Crystal record: IrCu2 (C2/m)

This crystal was built from PtCu2 (C2/m) by replacing Pt by Ir.

Structure relaxed by r2SCAN in our DFT code. Relaxed separately: PBEsol (our DFT code), the machine-learned potential SevenNet-0 and LDA (GPAW).

Computing times, on virtual CPUs of a shared AMD EPYC server
Method | k-points | One run
r2SCAN (our DFT code) | 11×11×7 | 1.9 min on 1 CPU
PBEsol (our DFT code) | 11×11×7 | 68 s on 1 CPU
LDA (GPAW) | 11×11×7 | not given
r2SCAN+rVV10 (our DFT code) | 11×11×7 | 57 s on 1 CPU
SevenNet-0 | n/a | under 1 s on 1 CPU
One run is the wall time to compute the 6-atom cell from scratch, at fixed geometry with those k-points, plus any analysis of its bands, orbitals and charges, which differs between methods.

The density of states is a broadened average over interpolated bands, and can be 20% or more from the value at the Fermi level itself.

{"space_group": "C2/m (No. 12)", "abc_angstrom": [8.18, 3.729, 5.172], "angles": [90, 107.36, 90], "sites": [["Cu", "2a", 0, 0, 0], ["Cu", "2c", 0, 0, 0.5], ["Cu", "4i", 0.3348, 0, 0.6609], ["Ir", "4i", 0.3345, 0, 0.166]]}

Formation energy (eV/atom): r2SCAN gives 0.172, PBEsol gives 0.192, SevenNet-0 gives 0.151
Volume per atom (Å³): r2SCAN gives 12.55, PBEsol gives 12.40, SevenNet-0 gives 12.92, LDA gives 12.10
Bulk modulus (GPa): PBEsol gives 227, SevenNet-0 gives 195
Density of states at E_F (states/eV per atom): r2SCAN gives 1.12, PBEsol gives 1.18, LDA gives 1.14
Shear modulus (GPa): PBEsol gives 70, SevenNet-0 gives 51
Debye temperature from elasticity (K): PBEsol gives 320, SevenNet-0 gives 275
Highest phonon at Γ (cm⁻¹): r2SCAN gives 246, PBEsol gives 252, SevenNet-0 gives 239

It has no band gap in r2SCAN, and the states at the Fermi level are mainly Ir d and Cu d. The hybrid HSE06 in our DFT code has no result, as its relaxation didn't settle in 14 steps.

At 0 K, r2SCAN finds no imaginary vibration at the zone centre. In r2SCAN it is unstable against its elements.